Relaxed structures: KCu2NbSe4

In KCu2NbSe4, one Cu atom in 8 (site 2 of 2) was replaced by Ni or Cd. All runs used one cell of 32 atoms, in which the atoms and the lattice relaxed.

KCu2NbSe4 (Pm), relaxed in HSE06:
{"group": "Pm", "cell": {"a": 5.734, "b": 7.832, "c": 10.062, "beta": 106.55}, "sites": [["Cu", "1a", 0.6398, 0, 0.7882], ["Cu", "1b", 0.8516, 0.5, 0.2119], ["Cu", "2c", 0.263, 0.25, 0], ["K", "1a", 0.1944, 0, 0.3669], ["K", "1b", 0.8275, 0.5, 0.6331], ["Nb", "1a", 0.1374, 0, 0.783], ["Nb", "1b", 0.3544, 0.5, 0.217], ["Se", "1a", 0.7903, 0, 0.5827], ["Se", "1a", 0, 0, 0.9915], ["Se", "1b", 0.0085, 0.5, 0.0085], ["Se", "1b", 0.2076, 0.5, 0.4173], ["Se", "2c", 0.3828, 0.251, 0.7855], ["Se", "2c", 0.5973, 0.249, 0.2145]]}

KCu2NbSe4 (Pm), relaxed in PBEsol:
{"group": "Pm", "cell": {"a": 5.62, "b": 7.599, "c": 9.781, "beta": 106.69}, "sites": [["Cu", "1a", 0.3603, 0, 0.2141], ["Cu", "1b", 0.1462, 0.5, 0.786], ["Cu", "2c", 0.7373, 0.25, 0], ["K", "1a", 0.8114, 0, 0.6333], ["K", "1b", 0.1782, 0.5, 0.3668], ["Nb", "1a", 0.8628, 0, 0.22], ["Nb", "1b", 0.6429, 0.5, 0.78], ["Se", "1a", 0.0048, 0, 0.0049], ["Se", "1a", 0.2212, 0, 0.426], ["Se", "1b", 0.7953, 0.5, 0.5741], ["Se", "1b", 0, 0.5, 0.9952], ["Se", "2c", 0.394, 0.2409, 0.7858], ["Se", "2c", 0.6082, 0.2591, 0.2142]]}

KCu2NbSe4 (Pm), relaxed in r2SCAN:
{"group": "Pm", "cell": {"a": 5.677, "b": 7.728, "c": 9.963, "beta": 106.55}, "sites": [["Cu", "1a", 0.3589, 0, 0.2115], ["Cu", "1b", 0.1474, 0.5, 0.7885], ["Cu", "2c", 0.7369, 0.25, 0], ["K", "1a", 0.813, 0, 0.635], ["K", "1b", 0.1781, 0.5, 0.3652], ["Nb", "1a", 0.862, 0, 0.2181], ["Nb", "1b", 0.6439, 0.5, 0.7819], ["Se", "1a", 0.0016, 0, 0.0059], ["Se", "1a", 0.2172, 0, 0.4204], ["Se", "1b", 0.7967, 0.5, 0.5796], ["Se", "1b", 0.9958, 0.5, 0.9941], ["Se", "2c", 0.3973, 0.2447, 0.7876], ["Se", "2c", 0.6097, 0.2553, 0.2124]]}

KCu2NbSe4 (started in Pm), relaxed in r2SCAN+rVV10:
{"group": "Ama2", "cell": {"a": 7.624, "b": 18.811, "c": 5.64}, "sites": [["Cu", "4a", 0, 0, 0.2649], ["Cu", "4b", 0.25, 0.393, 0.247], ["K", "4b", 0.25, 0.1824, 0.002], ["Nb", "4b", 0.25, 0.3896, 0.7472], ["Se", "4b", 0.25, 0.2869, 0.4921], ["Se", "4b", 0.25, 0.4973, 0.4991], ["Se", "8c", 0.0088, 0.1075, 0.4982]]}

KCu2NbSe4 (Pm), relaxed in r2SCAN50:
{"group": "Pm", "cell": {"a": 5.742, "b": 7.789, "c": 9.994, "beta": 106.69}, "sites": [["Cu", "1a", 0.638, 0, 0.7855], ["Cu", "1b", 0.8525, 0.5, 0.2145], ["Cu", "2c", 0.2664, 0.25, 0], ["K", "1a", 0.1931, 0, 0.3648], ["K", "1b", 0.8282, 0.5, 0.6352], ["Nb", "1a", 0.1353, 0, 0.7798], ["Nb", "1b", 0.3555, 0.5, 0.2202], ["Se", "1a", 0.0007, 0, 0.9878], ["Se", "1a", 0.792, 0, 0.5799], ["Se", "1b", 0.0129, 0.5, 0.0122], ["Se", "1b", 0.212, 0.5, 0.4201], ["Se", "2c", 0.377, 0.2502, 0.7817], ["Se", "2c", 0.5953, 0.2498, 0.2183]]}

Ni substituting for Cu (site 2 of 2) in KCu2NbSe4 (Pm), 1 in 8, spin-polarized, relaxed in HSE06:
32
Lattice="-7.8295 0.0024 -5.7312 7.8295 0.0024 -5.7312 0 -9.6331 -2.8615" pbc="T T T"
Cu 0.006 -9.613 -12.817
Se 0.005 -7.546 -11.522
Cu -1.959 -7.589 -10.053
Nb 1.957 -2.078 -10.048
Se -3.902 -2.077 -8.655
Se -1.959 -9.55 -8.569
Se 5.874 -9.55 -8.569
Se -1.939 -5.607 -8.602
Se 5.854 -5.607 -8.602
Se 0.01 -2.03 -8.626
Se 3.905 -2.03 -8.626
K -5.872 -6.089 -8.544
K 1.957 -6.107 -8.53
Nb -1.949 -7.538 -7.186
Nb 5.864 -7.538 -7.186
Ni 1.957 -2.077 -7.158
Cu -5.872 -2.045 -7.188
Cu -3.921 -9.616 -7.086
Se 0.014 -7.573 -5.783
Se 3.901 -7.573 -5.783
Se -3.92 -7.548 -5.79
Se 1.957 -4.025 -5.763
Se -5.872 -4.018 -5.723
K -2.015 -3.531 -5.666
K 5.929 -3.531 -5.666
Se -5.872 -0.078 -5.715
Se 1.957 -0.101 -5.727
Cu -1.956 -7.592 -4.322
Nb 1.957 -2.098 -4.324
Cu 0.002 -0.008 -4.226
Cu 3.913 -0.008 -4.226
Se -0.013 -2.08 -2.924

Ni substituting for Cu (site 2 of 2) in KCu2NbSe4 (Pm), 1 in 8, spin-polarized, relaxed in PBEsol:
32
Lattice="-7.5781 -0.0065 -5.6083 7.5781 -0.0065 -5.6083 0 -9.3516 -2.8151" pbc="T T T"
Se 0.065 -7.352 -11.231
Cu -1.909 -7.357 -9.845
Nb 1.895 -2.069 -9.811
Cu -0.002 -0.016 -9.725
Se -1.895 -5.367 -8.478
Se 5.684 -5.367 -8.478
Se -1.897 -9.316 -8.433
Se 5.686 -9.316 -8.433
K -5.684 -5.91 -8.405
K 1.895 -5.948 -8.403
Se -3.712 -2.023 -8.426
Se -0.034 -1.983 -8.345
Se 3.823 -1.983 -8.345
Nb -1.888 -7.295 -7.04
Nb 5.678 -7.295 -7.04
Cu -5.684 -2.015 -7.027
Ni 1.895 -2.047 -7.004
Se 1.895 -3.989 -5.712
Se 1.895 -0.089 -5.676
Se 0.086 -7.35 -5.633
Se 3.703 -7.35 -5.633
Se -3.854 -7.345 -5.622
Se -5.684 -3.994 -5.637
K -1.924 -3.422 -5.6
K 5.713 -3.422 -5.6
Se -5.684 -0.052 -5.62
Cu -1.88 -7.351 -4.237
Nb 1.895 -2.075 -4.239
Cu -3.787 -0.009 -4.117
Cu 0.016 -0.004 -4.145
Cu 3.773 -0.004 -4.145
Se -0.077 -2.017 -2.818

Ni substituting for Cu (site 2 of 2) in KCu2NbSe4 (Pm), 1 in 8, spin-polarized, relaxed in r2SCAN:
32
Lattice="-7.7194 -0.0025 -5.6724 7.7194 -0.0025 -5.6724 0 -9.5414 -2.8405" pbc="T T T"
Cu 0.007 -9.534 -12.685
Se 0.038 -7.501 -11.373
Cu -1.934 -7.53 -9.951
Nb 1.93 -2.078 -9.936
Se -1.913 -5.53 -8.559
Se 5.773 -5.53 -8.559
Se -1.934 -9.491 -8.501
Se 5.793 -9.491 -8.501
K 1.93 -6.08 -8.491
K -5.79 -6.048 -8.5
Se -3.811 -2.048 -8.533
Se -0.008 -1.99 -8.478
Se 3.868 -1.99 -8.478
Nb -1.922 -7.461 -7.114
Nb 5.781 -7.461 -7.114
Ni 1.93 -2.058 -7.075
Cu -5.79 -2.026 -7.109
Cu -3.866 -9.532 -7.012
Se 1.93 -4.013 -5.759
Se -3.898 -7.499 -5.701
Se 0.05 -7.524 -5.697
Se 3.81 -7.524 -5.697
Se -5.79 -4.013 -5.696
K -1.976 -3.484 -5.658
K 5.835 -3.484 -5.658
Se -5.79 -0.056 -5.672
Se 1.93 -0.083 -5.696
Cu -1.925 -7.527 -4.278
Nb 1.93 -2.092 -4.278
Cu 0.006 -0.01 -4.183
Cu 3.853 -0.01 -4.183
Se -0.048 -2.045 -2.861

Ni substituting for Cu (site 2 of 2) in KCu2NbSe4 (Pm), 1 in 8, spin-polarized, relaxed in r2SCAN+rVV10:
32
Lattice="-7.6125 -0.001 -5.635 7.6125 -0.001 -5.635 0 -9.3926 -2.8192" pbc="T T T"
Cu 0.006 -9.384 -12.591
Se 0.065 -7.357 -11.288
Cu -1.905 -7.384 -9.881
Nb 1.903 -2.071 -9.869
Se -1.905 -9.345 -8.457
Se 5.711 -9.345 -8.457
K -5.709 -5.957 -8.453
K 1.903 -5.991 -8.45
Se -1.882 -5.385 -8.503
Se 5.688 -5.385 -8.503
Se -3.731 -2.038 -8.468
Se -0.035 -1.982 -8.413
Se 3.841 -1.982 -8.413
Nb -1.894 -7.316 -7.064
Nb 5.7 -7.316 -7.064
Cu -5.709 -2.019 -7.061
Cu -3.812 -9.383 -6.956
Ni 1.903 -2.053 -7.029
Se -3.871 -7.356 -5.653
Se -5.709 -4.005 -5.663
Se 1.903 -4.007 -5.725
Se 1.903 -0.079 -5.674
Se 0.076 -7.38 -5.646
Se 3.731 -7.38 -5.646
K -1.942 -3.422 -5.63
K 5.748 -3.422 -5.63
Se -5.709 -0.051 -5.648
Cu -1.901 -7.383 -4.246
Nb 1.903 -2.085 -4.25
Cu 0.008 -0.008 -4.146
Cu 3.798 -0.008 -4.146
Se -0.075 -2.037 -2.833

Ni substituting for Cu (site 2 of 2) in KCu2NbSe4 (Pm), 1 in 8, spin-polarized, relaxed in r2SCAN50:
32
Lattice="-7.7902 0.0058 -5.7435 7.7902 0.0058 -5.7435 0 -9.5658 -2.862" pbc="T T T"
Cu 0.003 -9.542 -12.826
Se -0.002 -7.453 -11.568
Cu -1.944 -7.507 -10.072
Nb 1.948 -2.088 -10.077
Se -3.889 -2.09 -8.693
Se 0.005 -2.056 -8.689
Se 3.89 -2.056 -8.689
Se -1.946 -9.444 -8.569
Se 5.841 -9.444 -8.569
K -5.843 -6.07 -8.56
Se -1.924 -5.538 -8.596
Se 5.819 -5.538 -8.596
K 1.948 -6.069 -8.541
Nb -1.939 -7.453 -7.199
Nb 5.834 -7.453 -7.199
Ni 1.948 -2.074 -7.166
Cu -5.843 -2.049 -7.206
Cu -3.898 -9.548 -7.082
Se -3.894 -7.458 -5.824
Se 0.004 -7.482 -5.81
Se 3.891 -7.482 -5.81
Se -5.843 -4.011 -5.723
Se 1.948 -4.024 -5.743
K -1.986 -3.487 -5.672
K 5.881 -3.487 -5.672
Se -5.843 -0.109 -5.712
Se 1.948 -0.127 -5.715
Cu -1.951 -7.513 -4.328
Nb 1.948 -2.109 -4.331
Cu 0 -0.005 -4.212
Cu 3.895 -0.005 -4.212
Se -0.006 -2.096 -2.949

Cd substituting for Cu (site 2 of 2) in KCu2NbSe4 (Pm), 1 in 8, spin-polarized, relaxed in HSE06:
32
Lattice="-7.8877 -0.0426 -5.8572 7.8877 -0.0426 -5.8572 0 -9.7003 -2.9996" pbc="T T T"
Cu -0.008 -9.773 -13.202
Se -0.006 -7.727 -11.851
Nb 1.972 -2.206 -10.422
Cu -1.96 -7.709 -10.341
Se -0.105 -2.209 -9.007
Se 4.049 -2.209 -9.007
Se -2.004 -5.727 -8.866
Se 5.948 -5.727 -8.866
Se -1.953 -9.647 -8.798
Se 5.897 -9.647 -8.798
K 1.972 -6.13 -8.822
Se -3.944 -2.093 -8.795
Se 1.972 -9.713 -8.661
K -5.916 -6.288 -8.635
Nb -1.983 -7.634 -7.414
Nb 5.927 -7.634 -7.414
Cu -5.916 -2.048 -7.38
Cd 1.972 -2.041 -7.397
Cu -3.936 -9.73 -7.345
Cu -0.036 -9.71 -7.253
Cu 3.98 -9.71 -7.253
Se -3.938 -7.685 -5.993
Se -0.031 -7.622 -5.99
Se 3.975 -7.622 -5.99
Se -5.916 -4.132 -5.965
K -2.249 -3.678 -5.881
K 6.193 -3.678 -5.881
Se -5.916 -0.065 -5.841
Se 1.972 -4.08 -5.652
Cu -1.984 -7.667 -4.484
Nb 1.972 -2.078 -4.304
Se 0 -2.051 -2.938

Cd substituting for Cu (site 2 of 2) in KCu2NbSe4 (Pm), 1 in 8, spin-polarized, relaxed in PBEsol:
32
Lattice="-7.6296 -0.0049 -5.6877 7.6296 -0.0049 -5.6877 0 -9.4447 -2.8519" pbc="T T T"
Cu 0.001 -9.427 -12.805
Se 0.084 -7.44 -11.436
Nb 1.907 -2.081 -10.065
Cu -1.848 -7.425 -9.977
Se -0.199 -2.055 -8.758
Se 4.014 -2.055 -8.758
Se -1.846 -5.444 -8.578
Se 5.661 -5.444 -8.578
Se -1.871 -9.383 -8.543
Se 5.686 -9.383 -8.543
K 1.907 -5.948 -8.481
Se -3.722 -2.032 -8.512
Se 1.907 -9.367 -8.353
K -5.722 -6.042 -8.446
Cu -3.816 -9.422 -7.117
Nb -1.9 -7.37 -7.131
Nb 5.715 -7.37 -7.131
Cu -5.722 -2.024 -7.135
Cd 1.907 -1.987 -7.149
Se -5.722 -4.028 -5.772
Se -3.898 -7.435 -5.748
Se 0.029 -7.426 -5.658
Se 3.786 -7.426 -5.658
K -1.912 -3.532 -5.687
K 5.727 -3.532 -5.687
Se -5.722 -0.036 -5.742
Se 1.907 -4.095 -5.553
Cu -1.967 -7.42 -4.29
Nb 1.907 -2.051 -4.194
Cu -0.044 -0.005 -4.101
Cu 3.858 -0.005 -4.101
Se -0.093 -2.027 -2.824

Cd substituting for Cu (site 2 of 2) in KCu2NbSe4 (Pm), 1 in 8, spin-polarized, relaxed in r2SCAN:
32
Lattice="-7.7763 -0.0178 -5.7659 7.7763 -0.0178 -5.7659 0 -9.6114 -2.9125" pbc="T T T"
Cu -0.019 -9.639 -12.971
Se 0.038 -7.63 -11.605
Nb 1.944 -2.148 -10.199
Cu -1.908 -7.604 -10.134
Se -0.199 -2.133 -8.882
Se 4.087 -2.133 -8.882
Se -1.913 -9.553 -8.654
Se 5.801 -9.553 -8.654
K 1.944 -6.076 -8.661
Se -1.939 -5.613 -8.716
Se 5.827 -5.613 -8.716
Se -3.851 -2.032 -8.622
Se 1.944 -9.576 -8.498
K -5.832 -6.198 -8.546
Nb -1.946 -7.531 -7.251
Nb 5.834 -7.531 -7.251
Cd 1.944 -2.01 -7.288
Cu -3.87 -9.622 -7.205
Cu -5.832 -2.021 -7.237
Cu -0.034 -9.609 -7.088
Cu 3.922 -9.609 -7.088
Se -5.832 -4.079 -5.866
Se -3.926 -7.612 -5.839
Se 0.002 -7.564 -5.793
Se 3.887 -7.564 -5.793
K -2.045 -3.572 -5.8
K 5.933 -3.572 -5.8
Se -5.832 -0.046 -5.756
Se 1.944 -4.084 -5.611
Cu -1.98 -7.586 -4.368
Nb 1.944 -2.063 -4.241
Se -0.038 -2.014 -2.856

Cd substituting for Cu (site 2 of 2) in KCu2NbSe4 (Pm), 1 in 8, spin-polarized, relaxed in r2SCAN+rVV10:
32
Lattice="-7.6713 -0.0204 -5.7241 7.6713 -0.0204 -5.7241 0 -9.4573 -2.8964" pbc="T T T"
Se 0.065 -7.496 -11.505
Cu -1.889 -7.461 -10.063
Nb 1.918 -2.152 -10.124
Cu -0.014 -0.04 -9.971
Se -0.224 -2.141 -8.809
Se 4.06 -2.141 -8.809
Se -1.942 -5.469 -8.662
Se 5.778 -5.469 -8.662
Se -1.893 -9.409 -8.609
Se 5.728 -9.409 -8.609
K 1.918 -5.967 -8.595
Se -3.771 -2.031 -8.554
Se 1.918 -9.405 -8.453
K -5.753 -6.102 -8.516
Nb -1.929 -7.387 -7.201
Nb 5.765 -7.387 -7.201
Cu -5.753 -2.023 -7.183
Cd 1.918 -1.987 -7.233
Cu -0.038 -9.456 -7.035
Cu 3.873 -9.456 -7.035
Se -3.901 -7.476 -5.781
Se 0.027 -7.414 -5.754
Se 3.808 -7.414 -5.754
Se -5.753 -4.077 -5.828
K -1.96 -3.502 -5.776
K 5.795 -3.502 -5.776
Se -5.753 -0.051 -5.728
Se 1.918 -4.075 -5.582
Cu -1.947 -7.441 -4.339
Nb 1.918 -2.054 -4.213
Cu -3.821 -0.02 -4.247
Se -0.064 -2.011 -2.829

Cd substituting for Cu (site 2 of 2) in KCu2NbSe4 (Pm), 1 in 8, spin-polarized, relaxed in r2SCAN50:
32
Lattice="-7.8421 -0.0802 -5.8888 7.8421 -0.0802 -5.8888 0 -9.6093 -3.0788" pbc="T T T"
Se -0.018 -7.72 -11.965
Cu -1.998 -7.669 -10.475
Nb 1.961 -2.324 -10.497
Cu -0.011 -0.184 -10.193
Se -2.122 -5.694 -8.977
Se 6.043 -5.694 -8.977
Se -0.065 -2.337 -9.024
Se 3.986 -2.337 -9.024
Se -1.968 -9.57 -8.889
Se 5.89 -9.57 -8.889
K 1.961 -6.108 -8.894
Se -3.929 -2.132 -8.86
Se 1.961 -9.685 -8.785
K -5.882 -6.284 -8.696
Nb -2.01 -7.568 -7.533
Nb 5.931 -7.568 -7.533
Cu -0.04 -9.623 -7.37
Cu 3.961 -9.623 -7.37
Cd 1.961 -2.082 -7.416
Cu -5.882 -2.048 -7.423
Se -0.038 -7.498 -6.177
Se 3.959 -7.498 -6.177
Se -3.904 -7.64 -6.076
Se -5.882 -4.164 -6.027
K -2.18 -3.624 -5.954
K 6.101 -3.624 -5.954
Se -5.882 -0.142 -5.834
Se 1.961 -4.08 -5.641
Cu -1.923 -7.589 -4.586
Nb 1.961 -2.094 -4.316
Cu -3.91 -0.103 -4.304
Se 0.008 -2.051 -2.971
